Relaxed structures from a DFT study of Ir on Al's site in AlN (P63mc)

They can include metastable forms and reference structures, such as a clean host or a free molecule. Learned potentials proposed many of the starting structures, and made any amorphous part.

A periodic cell (Al77IrN78, atomic moments summing to 1.6 μB), relaxed in r2SCAN:
156
Lattice="10.8748 2.6908 4.9791 6.2141 5.3816 -9.9581 -1.5535 8.0724 9.9581" pbc="T T T"
Al 7.785 6.27 -7.47
N 4.662 6.28 -5.569
N 7.763 6.282 -5.565
N 10.871 6.274 -5.549
Al 4.661 4.488 -4.97
Al 7.766 4.49 -4.965
Al 6.213 7.178 -4.972
Al 9.32 7.175 -4.966
Al 12.424 7.173 -4.962
N 4.666 4.489 -3.07
N 7.771 4.488 -3.061
N 6.215 7.176 -3.073
N 9.322 7.171 -3.063
N 12.425 7.173 -3.057
N 15.533 7.163 -3.06
N 7.766 9.858 -3.072
N 10.866 9.869 -3.062
N 13.967 9.869 -3.06
Al 3.113 3.59 -2.478
Al 6.216 3.588 -2.478
Al 4.664 6.28 -2.477
Al 7.765 6.281 -2.477
Al 10.874 6.274 -2.465
Al 13.978 6.273 -2.474
Al 6.214 8.967 -2.476
Al 9.319 8.966 -2.476
Al 12.418 8.97 -2.472
Al 15.518 8.96 -2.495
N 3.118 3.593 -0.579
N 6.22 3.588 -0.578
N 4.667 6.281 -0.577
N 7.767 6.279 -0.58
N 10.877 6.267 -0.553
N 13.983 6.279 -0.579
N 6.217 8.964 -0.576
N 9.326 8.958 -0.579
N 12.428 8.968 -0.576
N 7.789 11.625 -0.575
N 4.664 11.651 -0.578
N 10.879 11.654 -0.572
N 13.98 11.66 -0.574
Al 3.162 1.803 0.028
Al 1.587 4.523 0.026
Al 4.67 4.489 0.014
Al 7.764 4.49 0.012
Al 3.12 7.187 0.016
Al 6.217 7.175 0.016
Al 9.318 7.174 0.012
Al 12.436 7.178 0.011
Al 7.777 9.849 0.017
Al 4.665 9.861 0.016
Al 10.874 9.861 0.016
Al 13.983 9.867 0.009
Al 6.235 12.509 0.027
Al 9.325 12.555 0.015
Al 12.428 12.555 0.016
Al 10.878 4.483 0.057
N 0 1.793 1.929
N 3.121 1.797 1.921
N 1.561 4.495 1.918
N 4.657 4.489 1.912
N 7.752 4.492 1.904
N 3.111 7.18 1.915
N 6.211 7.177 1.915
N 9.308 7.182 1.903
N 12.443 7.185 1.903
N 4.661 9.866 1.915
N 7.764 9.864 1.915
N 10.873 9.86 1.917
N 13.989 9.868 1.908
N 6.217 12.546 1.919
N 12.427 12.549 1.915
N 9.321 12.556 1.917
N 15.538 12.553 1.91
N 10.878 4.483 2.022
Al 3.107 3.59 2.509
Al 6.204 3.59 2.512
Al 9.272 3.558 2.497
Al 1.558 6.286 2.506
Al 4.659 6.281 2.507
Al 7.763 6.28 2.504
Al 10.876 6.335 2.495
Al 3.109 8.97 2.507
Al 6.213 8.97 2.508
Al 9.315 8.974 2.513
Al 12.437 8.977 2.507
Al 4.662 11.659 2.509
Al 7.771 11.657 2.51
Al 10.872 11.656 2.507
Al 13.984 11.66 2.503
Al 9.33 14.349 2.511
Al 12.429 14.338 2.514
N 9.117 3.472 4.364
N -0.004 3.586 4.388
N 3.096 3.587 4.406
N 6.172 3.588 4.408
N 1.555 6.279 4.403
N 4.652 6.282 4.407
N 7.753 6.284 4.403
N 10.872 6.512 4.363
N 3.107 8.97 4.404
N 6.21 8.974 4.407
N 9.298 9 4.41
N 12.448 9.002 4.405
N 4.66 11.661 4.407
N 7.762 11.67 4.408
N 10.866 11.653 4.406
N 13.987 11.665 4.405
N 12.408 14.316 4.411
Ir 10.882 4.482 4.84
Al 1.547 4.483 4.987
Al 4.638 4.489 4.998
Al 7.714 4.493 5.007
Al 3.103 7.179 4.998
Al 6.203 7.181 4.996
Al 9.284 7.212 5.005
Al 1.561 9.87 4.991
Al 4.658 9.868 4.995
Al 7.755 9.884 5.002
Al 10.872 9.864 4.995
Al 12.419 12.537 4.999
Al 9.32 12.555 5
Al 13.965 15.2 5.006
N 0.005 7.158 6.882
N 3.106 7.178 6.898
N 6.21 7.178 6.895
N 9.309 7.182 6.897
N 1.572 9.873 6.882
N 4.667 9.869 6.891
N 7.765 9.874 6.903
N 10.874 9.866 6.9
N 12.424 12.549 6.903
N 9.321 12.556 6.903
Al 1.559 6.266 7.487
Al 4.659 6.279 7.489
Al 7.762 6.279 7.488
Al 10.873 6.297 7.463
Al 0.054 8.939 7.474
Al 3.12 8.972 7.49
Al 6.215 8.97 7.486
Al 9.318 8.972 7.485
Al 7.769 11.665 7.497
Al 10.87 11.658 7.496
N 0.207 8.852 9.342
N 3.151 8.97 9.387
N 6.227 8.967 9.383
N 9.325 8.967 9.38
N 7.777 11.664 9.408
N 10.87 11.662 9.407
Al 9.32 7.173 9.967
Al 4.685 9.868 9.979
Al 7.774 9.857 9.971
Al 10.877 9.857 9.97
N 7.768 9.848 11.863
N 4.67 9.868 11.88
Al 9.325 8.964 12.46

A periodic cell (Al77IrN78, charge +2), relaxed in r2SCAN:
156
Lattice="10.8748 2.6908 4.9791 6.2141 5.3816 -9.9581 -1.5535 8.0724 9.9581" pbc="T T T"
Al 7.801 6.259 -7.454
N 4.672 6.282 -5.573
N 7.761 6.282 -5.57
N 10.871 6.277 -5.551
Al 4.668 4.485 -4.965
Al 7.767 4.485 -4.958
Al 6.216 7.174 -4.955
Al 9.32 7.174 -4.958
Al 12.418 7.17 -4.956
N 4.665 4.488 -3.068
N 7.774 4.484 -3.059
N 6.219 7.173 -3.065
N 9.325 7.17 -3.06
N 12.427 7.174 -3.058
N 15.534 7.169 -3.064
N 7.768 9.859 -3.069
N 10.875 9.865 -3.067
N 13.977 9.868 -3.065
Al 3.118 3.593 -2.486
Al 6.217 3.587 -2.481
Al 4.665 6.281 -2.475
Al 7.77 6.277 -2.474
Al 10.875 6.273 -2.466
Al 13.973 6.269 -2.47
Al 15.502 8.949 -2.477
Al 6.217 8.965 -2.475
Al 9.323 8.966 -2.479
Al 12.418 8.966 -2.469
N 1.632 0.853 -0.613
N 3.107 3.587 -0.58
N 6.212 3.581 -0.58
N 4.659 6.281 -0.577
N 7.766 6.281 -0.576
N 10.878 6.275 -0.55
N 13.989 6.28 -0.576
N 6.216 8.97 -0.576
N 9.327 8.971 -0.579
N 12.433 8.973 -0.577
N 4.659 11.661 -0.58
N 7.775 11.655 -0.583
N 10.878 11.659 -0.579
N 13.984 11.658 -0.575
Al 3.186 1.824 0.043
Al 1.619 4.537 0.04
Al 4.674 4.493 0.01
Al 7.756 4.489 -0.001
Al 10.877 4.481 0.008
Al 3.114 7.187 0.012
Al 6.212 7.177 0.013
Al 9.313 7.183 0.001
Al 12.442 7.184 0.002
Al 4.66 9.851 0.013
Al 7.774 9.855 0.013
Al 10.878 9.869 0.014
Al 13.986 9.867 0.014
Al 6.226 12.474 0.043
Al 9.33 12.549 0.016
Al 12.429 12.551 0.016
N -0.001 1.794 1.855
N 3.112 1.795 1.915
N 1.557 4.487 1.912
N 4.655 4.485 1.908
N 7.753 4.49 1.904
N 3.107 7.176 1.909
N 6.21 7.178 1.912
N 9.308 7.183 1.906
N 12.442 7.183 1.905
N 4.66 9.868 1.909
N 7.764 9.869 1.912
N 10.874 9.863 1.915
N 13.989 9.866 1.91
N 6.213 12.552 1.915
N 9.319 12.557 1.914
N 12.426 12.551 1.915
N 15.54 12.552 1.911
N 10.875 4.484 1.987
Al 9.281 3.564 2.415
Al 10.875 6.325 2.414
Al 3.112 3.591 2.515
Al 6.202 3.585 2.496
Al 1.558 6.289 2.509
Al 4.659 6.28 2.502
Al 7.756 6.284 2.494
Al 3.109 8.968 2.503
Al 6.212 8.97 2.503
Al 9.317 8.98 2.497
Al 12.434 8.981 2.493
Al 4.66 11.65 2.517
Al 7.776 11.655 2.513
Al 10.873 11.657 2.502
Al 13.984 11.659 2.499
Al 9.331 14.343 2.511
Al 12.421 14.339 2.496
N 9.243 3.542 4.366
N 0.001 3.575 4.384
N 3.105 3.582 4.404
N 6.205 3.58 4.397
N 1.56 6.271 4.402
N 4.661 6.273 4.4
N 7.767 6.277 4.4
N 10.874 6.366 4.367
N 3.113 8.965 4.4
N 6.218 8.972 4.403
N 9.319 8.979 4.4
N 12.427 8.981 4.397
N 4.664 11.66 4.406
N 7.767 11.666 4.408
N 10.868 11.66 4.404
N 13.977 11.666 4.4
N 12.416 14.346 4.399
Ir 10.874 4.483 4.801
Al 1.554 4.479 4.993
Al 4.648 4.485 4.996
Al 7.688 4.515 5.022
Al 3.111 7.173 4.991
Al 6.199 7.184 4.991
Al 9.254 7.226 5.022
Al 1.571 9.869 4.979
Al 4.663 9.865 4.993
Al 7.759 9.879 4.999
Al 10.872 9.875 4.999
Al 12.419 12.546 4.997
Al 9.32 12.558 5.004
Al 13.967 15.164 5.022
N 0.003 7.16 6.884
N 3.107 7.174 6.89
N 6.216 7.173 6.888
N 9.317 7.179 6.893
N 1.569 9.872 6.883
N 4.667 9.866 6.891
N 7.769 9.869 6.898
N 10.877 9.867 6.899
N 9.324 12.554 6.907
N 12.426 12.553 6.897
Al 0.042 8.945 7.394
Al 1.563 6.267 7.473
Al 4.661 6.277 7.481
Al 7.76 6.283 7.494
Al 10.874 6.317 7.481
Al 3.122 8.965 7.472
Al 6.216 8.967 7.48
Al 9.321 8.98 7.488
Al 7.771 11.661 7.493
Al 10.875 11.66 7.493
N 3.115 8.961 9.374
N 6.215 8.962 9.379
N 9.326 8.961 9.382
N 7.769 11.657 9.409
N 10.877 11.658 9.408
Al 9.322 7.167 9.972
Al 7.769 9.848 9.959
Al 10.881 9.849 9.961
Al 4.673 9.861 9.97
N 7.766 9.85 11.863
N 4.661 9.866 11.871
Al 9.323 8.958 12.451

A periodic cell (Al77IrN78, charge -2, atomic moments summing to 1.6 μB), relaxed in r2SCAN:
156
Lattice="10.8748 2.6908 4.9791 6.2141 5.3816 -9.9581 -1.5535 8.0724 9.9581" pbc="T T T"
Al 7.812 6.257 -7.43
N 6.215 7.176 -7.424
N 10.9 6.279 -5.564
N 4.584 6.241 -5.51
N 7.839 6.241 -5.508
Al 6.211 7.179 -5.146
Al 4.645 4.47 -4.964
Al 9.346 7.179 -4.97
Al 12.454 7.186 -4.989
N 4.657 4.471 -3.07
N 7.761 4.474 -3.075
N 6.206 7.181 -3.149
N 9.331 7.189 -3.075
N 12.429 7.179 -3.086
N 15.525 7.157 -3.066
N 7.774 9.883 -3.067
N 10.866 9.877 -3.083
N 13.954 9.867 -3.066
Al 3.095 3.582 -2.488
Al 6.208 3.58 -2.491
Al 4.666 6.285 -2.531
Al 7.75 6.291 -2.544
Al 10.876 6.282 -2.503
Al 13.978 6.271 -2.498
Al 15.493 8.948 -2.453
Al 6.21 8.963 -2.531
Al 9.318 8.98 -2.491
Al 12.413 8.974 -2.491
N 3.113 3.592 -0.591
N 6.211 3.589 -0.597
N 4.668 6.28 -0.616
N 7.758 6.286 -0.635
N 10.872 6.283 -0.613
N 13.973 6.268 -0.605
N 6.212 8.963 -0.615
N 9.315 8.973 -0.598
N 12.405 8.975 -0.593
N 4.665 11.656 -0.59
N 7.763 11.652 -0.578
N 10.867 11.665 -0.585
N 13.974 11.664 -0.581
Al 3.062 1.795 0.006
Al 4.656 4.488 -0.008
Al 7.762 4.498 -0.027
Al 10.873 4.486 -0.033
Al 3.115 7.168 -0.012
Al 6.214 7.176 -0.018
Al 9.31 7.174 -0.03
Al 12.427 7.176 -0.017
Al 4.667 9.871 -0.012
Al 7.758 9.864 -0.009
Al 10.86 9.867 0.002
Al 13.956 9.867 0.019
Al 6.195 12.602 0.006
Al 9.305 12.569 0
N 10.876 4.484 1.839
N 3.139 1.793 1.919
N 1.565 4.508 1.916
N 4.665 4.486 1.897
N 7.762 4.498 1.858
N 3.117 7.183 1.891
N 6.214 7.177 1.887
N 9.31 7.173 1.855
N 12.438 7.177 1.866
N 4.666 9.87 1.893
N 7.774 9.855 1.894
N 10.871 9.862 1.901
N 13.961 9.873 1.915
N 6.233 12.537 1.919
N 9.328 12.556 1.905
N 12.422 12.563 1.901
N 15.518 12.567 1.912
Al 3.107 3.588 2.493
Al 6.23 3.598 2.491
Al 9.33 3.597 2.461
Al 1.563 6.291 2.483
Al 4.665 6.279 2.48
Al 7.774 6.276 2.478
Al 10.873 6.266 2.46
Al 9.322 8.947 2.491
Al 3.113 8.973 2.476
Al 6.217 8.969 2.479
Al 12.421 8.952 2.503
Al 7.777 11.646 2.49
Al 4.664 11.668 2.491
Al 10.877 11.655 2.493
Al 13.974 11.664 2.495
Al 9.342 14.354 2.495
Al 12.445 14.363 2.5
N 9.206 3.524 4.277
N 10.873 6.409 4.276
N 3.106 3.595 4.397
N 6.207 3.602 4.391
N -0.003 3.675 4.448
N 1.563 6.297 4.383
N 4.658 6.287 4.383
N 7.758 6.284 4.379
N 3.111 8.972 4.375
N 6.207 8.969 4.382
N 9.31 8.964 4.389
N 12.441 8.966 4.397
N 7.778 11.646 4.39
N 4.659 11.661 4.395
N 10.877 11.651 4.39
N 13.986 11.658 4.391
N 12.443 14.339 4.396
Al 1.56 4.508 4.996
Al 4.663 4.491 4.975
Al 7.813 4.485 4.978
Al 9.344 7.133 4.977
Al 12.402 7.133 4.983
Al 3.107 7.186 4.98
Al 6.218 7.174 4.975
Al 10.876 9.845 4.966
Al 1.551 9.865 4.962
Al 4.658 9.868 4.976
Al 7.77 9.855 4.971
Al 6.225 12.542 4.989
Al 9.326 12.555 4.97
Al 12.433 12.554 4.972
Al 14.01 15.292 4.981
Ir 10.875 4.486 5.478
N -0.005 7.167 6.846
N 1.559 9.874 6.845
N 3.102 7.184 6.882
N 6.21 7.176 6.878
N 9.306 7.195 6.89
N 4.654 9.86 6.874
N 7.758 9.87 6.87
N 10.873 9.865 6.869
N 12.426 12.55 6.87
N 9.32 12.558 6.868
Al -0.011 8.976 7.445
Al 1.539 6.295 7.484
Al 4.654 6.285 7.472
Al 7.77 6.276 7.473
Al 10.874 6.328 7.506
Al 3.09 8.978 7.481
Al 6.208 8.97 7.463
Al 9.312 8.977 7.459
Al 7.763 11.662 7.456
Al 10.874 11.656 7.452
N 0.116 8.906 9.261
N 7.761 11.664 9.346
N 10.875 11.658 9.344
N 3.115 8.982 9.379
N 6.21 8.971 9.359
N 9.311 8.983 9.353
Al 7.763 9.873 9.943
Al 10.871 9.866 9.942
Al 6.207 7.181 9.96
Al 9.309 7.198 9.975
Al 4.66 9.873 9.961
N 7.773 9.859 11.824
N 4.677 9.872 11.86
Al 9.321 8.983 12.45

A periodic cell (Al77IrN78, charge -4), relaxed in r2SCAN:
156
Lattice="10.8748 2.6908 4.9791 6.2141 5.3816 -9.9581 -1.5535 8.0724 9.9581" pbc="T T T"
Al 7.762 6.286 -7.582
N 6.13 7.219 -7.424
N 7.834 6.245 -5.561
N 10.928 6.265 -5.542
Al 6.206 7.182 -5.263
Al 4.638 4.464 -4.977
Al 9.339 7.169 -5.02
Al 12.477 7.188 -4.994
N 6.206 7.182 -3.185
N 4.661 4.467 -3.083
N 7.762 4.471 -3.106
N 15.531 7.139 -3.055
N 9.329 7.188 -3.104
N 12.433 7.182 -3.091
N 7.773 9.894 -3.066
N 10.863 9.883 -3.076
N 13.952 9.864 -3.085
Al 4.678 6.281 -2.553
Al 7.744 6.291 -2.583
Al 3.102 3.568 -2.495
Al 6.21 3.579 -2.504
Al 10.873 6.286 -2.531
Al 13.983 6.268 -2.517
Al 15.502 8.945 -2.487
Al 6.214 8.955 -2.55
Al 9.311 8.978 -2.502
Al 12.416 8.977 -2.499
N 7.764 6.28 -0.661
N 3.135 3.6 -0.612
N 6.224 3.583 -0.606
N 4.682 6.274 -0.629
N 10.873 6.281 -0.64
N 13.966 6.265 -0.631
N 6.221 8.956 -0.624
N 9.318 8.968 -0.606
N 12.398 8.973 -0.602
N 4.667 11.633 -0.612
N 7.75 11.651 -0.55
N 10.862 11.666 -0.576
N 13.971 11.659 -0.586
N 15.436 8.915 -0.54
Al 10.867 4.487 -0.055
Al 1.525 4.366 0.018
Al 4.662 4.477 -0.02
Al 7.767 4.495 -0.04
Al 3.123 7.152 -0.026
Al 6.223 7.171 -0.036
Al 9.312 7.169 -0.046
Al 12.427 7.17 -0.029
Al 4.678 9.871 -0.024
Al 7.76 9.875 -0.009
Al 10.857 9.865 0.003
Al 13.953 9.857 0.014
Al 9.279 12.584 0.012
Al 12.419 12.562 0.007
Al 2.923 1.822 0.087
Al 6.101 12.709 0.084
N 7.765 4.501 1.841
N 10.867 4.485 1.808
N 9.31 7.159 1.836
N 12.445 7.162 1.847
N 1.583 4.509 1.926
N 4.679 4.497 1.889
N 3.128 7.177 1.877
N 6.219 7.176 1.875
N 7.792 9.826 1.897
N 10.882 9.845 1.905
N 4.671 9.854 1.883
N 13.96 9.863 1.91
N 9.35 12.542 1.923
N 12.436 12.559 1.907
N 15.519 12.559 1.899
N 3.228 1.805 2
N 6.265 12.455 1.996
Al 3.125 3.585 2.505
Al 6.238 3.597 2.492
Al 9.332 3.594 2.484
Al 1.575 6.283 2.468
Al 4.672 6.279 2.479
Al 7.777 6.271 2.469
Al 10.878 6.259 2.477
Al 9.333 8.924 2.493
Al 12.43 8.924 2.514
Al 3.125 8.962 2.462
Al 6.223 8.966 2.477
Al 7.804 11.619 2.505
Al 10.893 11.643 2.493
Al 4.675 11.654 2.5
Al 13.985 11.653 2.493
Al 9.382 14.344 2.515
Al 12.48 14.368 2.517
N 9.109 3.493 4.266
N 10.852 6.5 4.258
N 3.102 3.61 4.409
N 6.177 3.605 4.389
N 0 3.701 4.436
N 1.575 6.304 4.362
N 4.652 6.293 4.387
N 7.745 6.288 4.37
N 12.457 8.949 4.404
N 3.117 8.965 4.355
N 6.204 8.968 4.384
N 9.297 8.977 4.388
N 4.649 11.644 4.403
N 7.797 11.639 4.409
N 10.895 11.632 4.392
N 13.997 11.645 4.387
N 12.462 14.325 4.409
Al 1.561 9.867 4.923
Al 6.225 12.556 4.938
Al 1.554 4.519 4.993
Al 4.652 4.495 4.981
Al 7.792 4.483 4.966
Al 9.338 7.139 4.963
Al 3.101 7.191 4.989
Al 6.214 7.173 4.976
Al 10.887 9.819 4.959
Al 4.651 9.86 4.984
Al 7.766 9.857 4.972
Al 9.344 12.544 4.97
Al 12.448 12.548 4.968
Al 14.066 15.326 4.996
Ir 11.24 4.285 5.37
N -0.008 7.134 6.778
N 1.583 9.887 6.778
N 3.092 7.191 6.892
N 6.209 7.17 6.88
N 9.305 7.187 6.867
N 4.648 9.851 6.881
N 7.751 9.86 6.867
N 10.875 9.855 6.865
N 12.431 12.536 6.868
N 9.325 12.55 6.867
Al 0.008 8.961 7.322
Al 9.31 8.963 7.438
Al 10.877 11.647 7.439
Al 7.757 11.658 7.433
Al 1.518 6.311 7.52
Al 4.643 6.291 7.484
Al 7.78 6.265 7.467
Al 10.883 6.313 7.466
Al 3.062 8.987 7.521
Al 6.201 8.963 7.469
N 0.288 8.808 9.051
N 9.301 8.977 9.323
N 7.761 11.66 9.322
N 10.874 11.651 9.327
N 3.112 8.995 9.41
N 6.213 8.968 9.361
Al 10.869 9.845 9.902
Al 7.767 9.872 9.935
Al 9.311 7.195 9.963
Al 4.652 9.867 9.973
N 7.794 9.86 11.809
N 4.717 9.87 11.874
Al 9.335 8.98 12.443

A periodic cell (Al77IrN78, charge -3, atomic moments summing to 0.8 μB), relaxed in r2SCAN:
156
Lattice="10.8748 2.6908 4.9791 6.2141 5.3816 -9.9581 -1.5535 8.0724 9.9581" pbc="T T T"
Al 7.797 6.303 -7.5
N 6.141 7.131 -7.393
N 10.913 6.264 -5.551
N 7.845 6.24 -5.538
Al 6.201 7.171 -5.223
Al 4.638 4.459 -4.966
Al 9.345 7.172 -4.99
Al 12.46 7.182 -4.99
N 6.204 7.177 -3.175
N 4.66 4.462 -3.075
N 7.762 4.468 -3.092
N 15.519 7.144 -3.073
N 9.329 7.185 -3.087
N 12.428 7.176 -3.085
N 7.769 9.884 -3.078
N 10.859 9.881 -3.078
N 13.942 9.862 -3.071
Al 7.744 6.287 -2.566
Al 3.098 3.576 -2.487
Al 6.21 3.579 -2.493
Al 4.67 6.279 -2.545
Al 10.872 6.278 -2.515
Al 13.977 6.261 -2.509
Al 15.462 8.927 -2.453
Al 6.209 8.953 -2.547
Al 9.31 8.977 -2.502
Al 12.405 8.974 -2.496
N 7.76 6.28 -0.651
N 3.134 3.598 -0.602
N 6.222 3.584 -0.6
N 4.675 6.276 -0.622
N 10.871 6.275 -0.624
N 13.969 6.257 -0.62
N 6.214 8.962 -0.623
N 9.313 8.971 -0.607
N 12.393 8.971 -0.601
N 4.661 11.651 -0.598
N 7.761 11.652 -0.581
N 10.862 11.665 -0.581
N 13.97 11.657 -0.583
N 15.427 8.911 -0.519
Al 4.664 4.483 -0.013
Al 7.767 4.494 -0.032
Al 10.868 4.478 -0.035
Al 3.112 7.15 -0.017
Al 6.218 7.173 -0.03
Al 9.309 7.171 -0.046
Al 12.428 7.172 -0.03
Al 4.668 9.869 -0.02
Al 7.758 9.867 -0.015
Al 10.856 9.864 0.004
Al 13.942 9.858 0.024
Al 6.183 12.615 0.002
Al 9.297 12.58 0.004
Al 12.421 12.56 0.004
Al 2.995 1.825 0.058
Al 1.523 4.356 0.052
N 7.767 4.5 1.85
N 10.866 4.474 1.832
N 9.306 7.17 1.836
N 12.446 7.167 1.844
N 4.683 4.496 1.894
N 3.13 7.192 1.887
N 6.219 7.179 1.878
N 10.874 9.847 1.904
N 4.672 9.873 1.887
N 7.776 9.851 1.891
N 13.954 9.864 1.919
N 6.24 12.537 1.911
N 9.337 12.549 1.91
N 12.427 12.554 1.903
N 15.519 12.561 1.9
N 3.198 1.803 1.965
N 1.605 4.544 1.957
Al 10.876 6.262 2.433
Al 3.128 3.597 2.505
Al 6.239 3.598 2.497
Al 9.323 3.588 2.496
Al 1.575 6.307 2.492
Al 4.67 6.283 2.482
Al 7.777 6.272 2.474
Al 9.322 8.936 2.49
Al 12.423 8.928 2.518
Al 3.122 8.976 2.472
Al 6.219 8.968 2.478
Al 7.778 11.648 2.484
Al 10.882 11.641 2.491
Al 4.669 11.677 2.482
Al 13.979 11.655 2.493
Al 9.369 14.347 2.508
Al 12.459 14.358 2.505
N 10.876 6.429 4.227
N 9.123 3.471 4.285
N 3.107 3.598 4.408
N 6.18 3.598 4.394
N -0.001 3.676 4.419
N 1.567 6.312 4.39
N 4.656 6.291 4.387
N 7.754 6.275 4.374
N 9.307 8.949 4.386
N 12.445 8.934 4.41
N 3.113 8.975 4.369
N 6.208 8.966 4.382
N 7.78 11.638 4.386
N 10.879 11.624 4.389
N 13.989 11.646 4.39
N 4.658 11.656 4.387
N 12.432 14.305 4.398
Al 1.551 4.509 4.977
Al 4.655 4.494 4.98
Al 7.797 4.47 4.976
Al 9.354 7.104 4.973
Al 3.109 7.193 4.987
Al 6.222 7.168 4.975
Al 7.774 9.847 4.968
Al 10.883 9.814 4.968
Al 1.55 9.861 4.953
Al 4.658 9.867 4.977
Al 6.226 12.549 4.966
Al 9.332 12.541 4.968
Al 12.431 12.531 4.972
Al 13.995 15.278 4.976
Ir 11.077 4.592 5.485
N -0.006 7.16 6.835
N 1.561 9.874 6.826
N 3.103 7.19 6.889
N 6.212 7.171 6.879
N 9.31 7.189 6.881
N 4.653 9.856 6.876
N 7.758 9.862 6.867
N 10.874 9.862 6.871
N 9.319 12.55 6.866
N 12.426 12.537 6.87
Al 10.908 6.285 7.439
Al -0.008 8.974 7.421
Al 10.872 11.649 7.449
Al 7.759 11.655 7.446
Al 1.537 6.294 7.481
Al 4.653 6.287 7.478
Al 7.78 6.269 7.47
Al 3.079 8.986 7.501
Al 6.208 8.964 7.464
Al 9.317 8.963 7.452
N 0.146 8.89 9.214
N 9.309 8.98 9.345
N 7.761 11.658 9.334
N 10.871 11.653 9.339
N 3.101 8.994 9.396
N 6.208 8.968 9.359
Al 7.764 9.869 9.942
Al 10.867 9.86 9.937
Al 9.316 7.188 9.957
Al 4.652 9.869 9.968
N 7.78 9.854 11.819
N 4.699 9.871 11.868
Al 9.323 8.978 12.443

A periodic cell (Al77IrN78, charge -1, atomic moments summing to 2.4 μB), relaxed in r2SCAN:
156
Lattice="10.8748 2.6908 4.9791 6.2141 5.3816 -9.9581 -1.5535 8.0724 9.9581" pbc="T T T"
Al 7.788 6.27 -7.417
N 10.882 6.277 -5.557
N 4.626 6.26 -5.515
N 7.798 6.263 -5.512
Al 4.651 4.476 -4.96
Al 7.77 4.48 -4.959
Al 6.211 7.18 -5.021
Al 9.332 7.178 -4.96
Al 12.436 7.181 -4.977
N 4.662 4.478 -3.065
N 7.767 4.478 -3.064
N 6.213 7.178 -3.092
N 9.328 7.181 -3.063
N 12.429 7.178 -3.074
N 15.531 7.172 -3.064
N 7.772 9.871 -3.063
N 10.869 9.873 -3.071
N 13.974 9.865 -3.063
Al 3.104 3.584 -2.484
Al 6.212 3.584 -2.479
Al 4.665 6.28 -2.495
Al 7.762 6.283 -2.502
Al 10.878 6.279 -2.487
Al 13.982 6.276 -2.49
Al 6.213 8.967 -2.493
Al 9.321 8.975 -2.478
Al 12.423 8.974 -2.485
Al 15.513 8.958 -2.442
N 3.113 3.59 -0.585
N 6.216 3.585 -0.585
N 4.666 6.278 -0.588
N 7.766 6.281 -0.602
N 10.877 6.276 -0.592
N 13.979 6.274 -0.595
N 6.215 8.966 -0.586
N 9.324 8.966 -0.584
N 12.419 8.972 -0.586
N 7.779 11.639 -0.574
N 4.664 11.657 -0.584
N 10.876 11.659 -0.578
N 13.981 11.66 -0.574
Al 3.118 1.794 0.015
Al 1.556 4.488 0.01
Al 4.662 4.484 0.002
Al 7.765 4.49 -0.01
Al 10.877 4.483 0.001
Al 3.116 7.18 0.002
Al 6.216 7.174 -0.002
Al 9.319 7.173 -0.01
Al 12.431 7.176 -0.005
Al 4.664 9.871 0.002
Al 7.771 9.858 0.006
Al 10.871 9.864 0.012
Al 13.969 9.865 0.022
Al 6.22 12.554 0.015
Al 9.318 12.561 0.009
Al 12.428 12.558 0.011
N 3.116 1.793 1.922
N 1.553 4.493 1.916
N 4.655 4.488 1.904
N 7.757 4.496 1.878
N 10.876 4.484 1.892
N 3.112 7.18 1.902
N 6.21 7.178 1.9
N 9.308 7.177 1.878
N 12.441 7.18 1.882
N 4.662 9.872 1.905
N 7.764 9.862 1.907
N 10.872 9.86 1.912
N 13.977 9.87 1.918
N 6.22 12.555 1.921
N 9.322 12.557 1.912
N 12.425 12.555 1.91
N 15.528 12.56 1.918
N -0.001 1.796 2.264
Al 3.1 3.587 2.501
Al 6.216 3.597 2.499
Al 9.311 3.585 2.473
Al 1.559 6.282 2.492
Al 4.659 6.28 2.497
Al 7.768 6.279 2.489
Al 10.874 6.288 2.472
Al 3.11 8.972 2.491
Al 6.211 8.97 2.496
Al 9.316 8.96 2.5
Al 12.429 8.963 2.505
Al 4.66 11.67 2.499
Al 7.768 11.657 2.498
Al 10.873 11.656 2.497
Al 13.98 11.661 2.504
Al 9.33 14.354 2.5
Al 12.437 14.352 2.504
N 9.15 3.493 4.312
N 10.873 6.47 4.31
N -0.003 3.629 4.443
N 3.098 3.59 4.403
N 6.185 3.595 4.398
N 1.56 6.287 4.391
N 4.655 6.284 4.398
N 7.756 6.283 4.388
N 3.109 8.972 4.388
N 6.209 8.971 4.397
N 9.302 8.984 4.398
N 12.445 8.988 4.401
N 4.659 11.662 4.403
N 7.767 11.66 4.399
N 10.872 11.652 4.396
N 13.985 11.664 4.401
N 12.421 14.326 4.401
Al 1.553 4.499 5
Al 4.648 4.49 4.987
Al 7.758 4.486 4.989
Al 3.105 7.184 4.989
Al 6.213 7.175 4.986
Al 9.316 7.177 4.987
Al 1.554 9.867 4.973
Al 4.657 9.868 4.985
Al 7.762 9.87 4.985
Al 10.873 9.854 4.981
Al 12.425 12.546 4.986
Al 9.323 12.555 4.982
Al 13.98 15.244 4.989
Ir 10.879 4.48 5.142
N -0.001 7.162 6.862
N 3.104 7.181 6.89
N 6.214 7.175 6.887
N 9.317 7.18 6.892
N 1.564 9.873 6.86
N 4.662 9.865 6.883
N 7.763 9.868 6.885
N 10.874 9.864 6.883
N 9.32 12.557 6.882
N 12.426 12.551 6.885
Al 1.549 6.282 7.487
Al 4.658 6.283 7.48
Al 7.772 6.275 7.481
Al 10.873 6.304 7.517
Al 0.01 8.963 7.454
Al 3.104 8.977 7.484
Al 6.212 8.968 7.475
Al 9.318 8.969 7.469
Al 7.767 11.66 7.474
Al 10.873 11.656 7.468
N 0.174 8.873 9.292
N 3.138 8.975 9.382
N 6.221 8.968 9.371
N 9.32 8.974 9.364
N 7.768 11.661 9.368
N 10.875 11.658 9.364
Al 9.315 7.188 9.98
Al 4.675 9.868 9.972
Al 7.772 9.865 9.956
Al 10.875 9.863 9.954
N 7.77 9.856 11.842
N 4.671 9.871 11.872
Al 9.321 8.976 12.455
